Relaxed structures: In6P3SbAs2

Films of In6P3SbAs2 with (10-10) faces were cut to different thicknesses. Each has the bulk's composition, and bare surfaces. Indices refer to the conventional cell of the ordered crystal (P31m). On the hexagonal axes of the simpler crystal in which Sb and As aren't told apart, (10-10) is of the type {11-20}. The in-plane lattice was held at the bulk's, and all atoms relaxed.

The (10-10) surface of In6P3SbAs2 (P31m), 6.4 Å film, relaxed in PBEsol:
12
Lattice="7.3922 0 0 0 7.0272 0 0 0 17.4782" pbc="T T F"
As 7.162 0.905 6.316
P 2.582 4.422 6.458
In 2.028 6.816 6.899
In 0.394 3.328 7.032
In 6.401 0.059 8.739
Sb 3.746 1.03 8.739
In 3.656 3.886 8.739
P 6.219 4.49 8.739
In 0.394 3.328 10.446
In 2.028 6.816 10.579
P 2.582 4.422 11.021
As 7.162 0.905 11.162

The (10-10) surface of In6P3SbAs2 (P31m), 12.8 Å film, relaxed in PBEsol:
24
Lattice="7.3922 0 0 0 7.0272 0 0 0 23.88" pbc="T T F"
As 7.2 0.873 6.232
P 2.532 4.36 6.553
In 1.992 6.754 6.972
In 0.384 3.224 7.178
In 6.33 6.999 8.562
Sb 3.732 0.964 8.737
In 3.692 3.786 8.748
P 6.198 4.44 8.777
As 0.002 0.949 10.778
In 0.013 3.608 10.909
P 2.455 4.457 10.914
In 2.43 7.019 11.025
In 6.127 7.019 12.855
In 3.709 3.608 12.971
P 6.151 4.457 12.966
As 3.698 0.949 13.102
Sb 0.036 0.964 15.143
In 7.388 3.786 15.132
P 2.502 4.44 15.103
In 2.634 6.999 15.318
In 4.08 3.224 16.702
In 5.688 6.754 16.908
P 6.228 4.36 17.327
As 3.504 0.873 17.648

The (10-10) surface of In6P3SbAs2 (P31m), 19.2 Å film, relaxed in PBEsol:
36
Lattice="7.3922 0 0 0 7.0272 0 0 0 30.2818" pbc="T T F"
As 7.174 0.852 6.234
P 2.52 4.328 6.579
In 1.97 6.727 6.942
In 0.37 3.193 7.205
In 6.32 6.97 8.57
Sb 3.725 0.945 8.679
In 3.679 3.766 8.78
P 6.19 4.414 8.814
As 7.387 0.928 10.78
In 0.015 3.587 10.944
P 2.458 4.432 10.955
In 2.421 6.994 10.953
In 6.13 6.996 12.862
As 3.715 0.941 12.995
In 3.717 3.588 13.027
P 6.155 4.44 13.012
Sb 0.011 0.938 15.141
In 0.034 3.738 15.141
P 2.519 4.435 15.141
In 2.605 6.989 15.141
As 3.715 0.941 17.286
In 3.717 3.588 17.254
P 6.155 4.44 17.27
In 6.13 6.996 17.42
In 0.015 3.587 19.338
P 2.458 4.432 19.327
In 2.421 6.994 19.329
As 7.387 0.928 19.502
In 3.679 3.766 21.502
P 6.19 4.414 21.468
Sb 3.725 0.945 21.603
In 6.32 6.97 21.712
In 0.37 3.193 23.077
In 1.97 6.727 23.339
P 2.52 4.328 23.703
As 7.174 0.852 24.048
